Relaxed structures: Zr3Ga4

In Zr3Ga4, every Zr atom was replaced by Ti or Mn. Each began in the structure of Zr3Ga4, and the atoms and the lattice relaxed within its symmetry.

Zr3Ga4 (Immm), relaxed in SG4 (VASP):
{"group": "Immm", "cell": {"a": 3.757, "b": 3.905, "c": 17.406}, "sites": [["Ga", "4i", 0, 0, 0.4329], ["Ga", "4j", 0, 0.5, 0.3503], ["Zr", "2a", 0, 0, 0], ["Zr", "4j", 0, 0.5, 0.1907]]}

Ti3Ga4 (Immm), relaxed in SG4 (VASP):
{"group": "Immm", "cell": {"a": 3.031, "b": 4.071, "c": 17.554}, "sites": [["Ga", "4i", 0, 0, 0.4315], ["Ga", "4j", 0, 0.5, 0.3509], ["Ti", "2a", 0, 0, 0], ["Ti", "4j", 0, 0.5, 0.2009]]}

Mn3Ga4 (Immm), spin-polarized, unstable to distortion according to a learned potential, relaxed in r2SCAN (VASP):
{"group": "Immm", "cell": {"a": 2.853, "b": 4.156, "c": 17.704}, "sites": [["Ga", "4i", 0, 0, 0.4297], ["Ga", "4j", 0, 0.5, 0.344], ["Mn", "2a", 0, 0, 0], ["Mn", "4j", 0, 0.5, 0.2016]]}

Ti3Ga4 (Immm), held on the lattice of Zr3Ga4, relaxed in r2SCAN (VASP):
{"group": "Immm", "cell": {"a": 3.824, "b": 3.911, "c": 17.461}, "sites": [["Ga", "4i", 0, 0, 0.4316], ["Ga", "4j", 0, 0.5, 0.342], ["Ti", "2a", 0, 0, 0], ["Ti", "4j", 0, 0.5, 0.1876]]}

Ti3Ga4 (Immm), held on the lattice of Zr3Ga4, relaxed in PBEsol (VASP):
{"group": "Immm", "cell": {"a": 3.763, "b": 3.899, "c": 17.391}, "sites": [["Ga", "4i", 0, 0, 0.4315], ["Ga", "4j", 0, 0.5, 0.3421], ["Ti", "2a", 0, 0, 0], ["Ti", "4j", 0, 0.5, 0.1886]]}
